Cubic EuZnAs from first principles

The starting structure is that of SrIrP (P213), with Sr replaced by Eu, Ir replaced by Zn, and P replaced by As.

Method
VASP relaxed the atoms and the lattice in PBE+U, with PBE PAW potentials (Zn, As, Eu), a 520 eV cutoff, Gaussian smearing of 0.1 eV, U = 6 eV on Eu f and 4×4×4 k-points along the computed cell's own vectors. The spins are collinear and spin–orbit coupling is left out, so no moment has an orbital part. An atom's moment is the part within a sphere round it, so the atoms' moments needn't add up to the cell's. In a test, a search of spin orders like the one below ended with antiparallel spins for three in four known antiferromagnets, and with parallel ones for seven in eight ferromagnets.

Computing times, on virtual CPUs of a shared Intel Xeon server
Method | k-points | Work | Runs | Total CPU time
PBE+U (VASP) | 4×4×4 | 1 cell of 12 atoms, relaxed | 8 | 33 h
A total includes any relaxation, mostly from another method's geometry, and further runs for band edges, spin states, other properties or references, whose cells and meshes can differ.

The PBE+U formation energy is against the pure elements, each relaxed by the same method, and has no fitted corrections. In a test on known compounds, such values lay typically 0.05 eV per atom from measured enthalpies, and over 0.18 in one case of ten. It doesn't show whether the crystal is stable against other compounds.

Structure
The crystal is cubic, P213 (No. 198), with a = 6.756 Å. These and the sites are of the conventional cell, and the computed one has 12 atoms.

Element | Site | Position | Spin moment in PBE+U (μB)
Zn | 4a | 0.4366, 0.4366, 0.4366 | 0.06
As | 4a | 0.1850, 0.3150, 0.6850 | 0.00
Eu | 4a | 0.0814, 0.0814, 0.0814 | 6.79

Results
Net spin moment of the 12-atom cell: PBE+U gives 29.84 μB
Formation energy: PBE+U gives −0.619 eV/atom
Volume: PBE+U gives 25.70 Å³ per atom

In PBE+U the state given has parallel spins, and no gap or one of under 0.1 eV. Its spins started with sizes of 7 μB on Eu. The crystal was first relaxed from a start with parallel spins, and two other patterns of signs were then tried at that geometry. The first state is the one given. The nearest other had antiparallel spins that cancel, and lay 11 meV per atom of Eu above it. An order that wasn't tried may lie lower. The relaxation kept the symmetry of the atoms and their starting spins. Any distortions of under 0.02 Å were then averaged out.